Crystal record: Nb2Sn3Se10 (C2/m)

This crystal was built from Nb2Sn3S10 (C2/m; itself made from SnS2 by substitution) by replacing S by Se.

Our DFT code relaxed the cell in r2SCAN+D3(BJ), with our DFT code's soft PAW datasets, plane waves to 500 eV, Gaussian smearing of 0.1 eV. That geometry also served for the hybrid HSE06+D3(BJ) (our DFT code) and the hybrid HISS (our DFT code). A copy was also relaxed with rVV10 (our DFT code).

Computing times, on virtual CPUs of a shared AMD EPYC server
Method | k-points | One run
r2SCAN+D3(BJ) (our DFT code) | 8×5×8 | 1.9 min on 4 CPUs
r2SCAN+D3(BJ) (VASP) | 8×5×8 | not given
rVV10 (our DFT code) | 8×5×8 | 2.7 min on 2 CPUs
mBEEF (VASP) | 8×5×8 | not given
r2SCAN (our DFT code) | 8×5×8 | 1.7 min on 4 CPUs
HISS (our DFT code) | 5×3×5 | 68 s on 8 CPUs
HSE06+D3(BJ) (our DFT code) | 5×3×5 | 66 s on 8 CPUs
One run is the wall time to compute the 15-atom cell from scratch, at fixed geometry with those k-points, plus any analysis of its bands, orbitals and charges, which differs between methods.

HISS is a doubly range-separated hybrid on PBE, with exact exchange only at middle range.

The crystal is monoclinic (C2/m). Its primitive cell in extended XYZ format, in Å:
15
Lattice="3.7172 0 0 0 -0.0164 -6.092 -1.8586 16.9187 -0.0281" pbc="T T T"
Se 1.859 5.517 -1.433
Se 1.859 7.877 -4.516
Se 0 9.025 -1.604
Se 0 11.386 -4.687
Se 1.859 12.351 -1.654
Se 1.859 14.433 -4.775
Se 0 15.61 -1.73
Se 1.859 1.293 -4.39
Se 0 2.469 -1.345
Se 0 4.552 -4.466
Nb 0 13.613 -0.339
Nb 1.859 3.29 -5.781
Sn 0 6.813 -0.058
Sn 1.859 10.089 -6.062
Sn 0 0 0

Method | Band gap (eV) | Formation energy (eV/atom) | Volume per atom (Å³)
r2SCAN+D3(BJ) | 0.06 | −0.606 | 25.54
HSE06+D3(BJ) | 0.29 | n/a | n/a
rVV10 | 0.10 | −0.474 | 26.41
HISS | 0.42 | n/a | n/a